Crystal record: Hf3ZrSe8 (Amm2)

Hf3ZrSe8 was built from Hf3ZrO8 (Amm2; itself made from HfO2 by substitution) by replacing O by Se.

How was it computed?
The DFT code relaxed the cell in PBEsol, with the DFT code's soft PAW datasets, plane waves to 420 eV, Gaussian smearing of 0.02 eV. That geometry also served for r2SCAN.

Computing times, on virtual CPUs of a shared Intel Xeon (Granite Rapids) server
Method | k-points | One run
PBEsol | 6×4×4 | 4.8 min on 1 CPU
r2SCAN | 6×4×4 | 5.9 min on 1 CPU
One run is the wall time to compute the 12-atom cell from scratch, at fixed geometry with those k-points, plus any analysis of its bands, orbitals and charges, which differs between methods.

Where are the atoms?
data_Hf3ZrSe8
_symmetry_space_group_name_H-M 'Amm2'
_symmetry_Int_Tables_number 38
_cell_length_a 4.57
_cell_length_b 9.117
_cell_length_c 13.267
_cell_angle_alpha 90
_cell_angle_beta 90
_cell_angle_gamma 90
loop_
_atom_site_label
_atom_site_fract_x
_atom_site_fract_y
_atom_site_fract_z
Se1 0 0 0.1032
Se2 0.5 0.2533 0.1482
Se3 0.5 0.2486 0.3974
Se4 0 0 0.8519
Se5 0 0 0.6015
Se6 0 0 0.352
Zr1 0.5 0 0.0002
Hf1 0 0.25 0.2499
Hf2 0.5 0 0.5001

Hf has 8 Se at 2.64 to 3.01 Å; Zr has 8 Se at 2.66 to 3.03 Å.

What does the calculation predict?
Property | PBEsol | r2SCAN
Band gap (eV) | 0.09 | 0.53
Formation energy (eV/atom) | −1.046 | n/a
Volume per atom (Å³) | 23.03 | n/a
Harmonic-mean electron mass (m_e) | n/a | 0.473
Harmonic-mean hole mass (m_e) | n/a | 0.30

The machine-learned potential MACE-MPA-0 has no result, as it relaxes the crystal to another structure.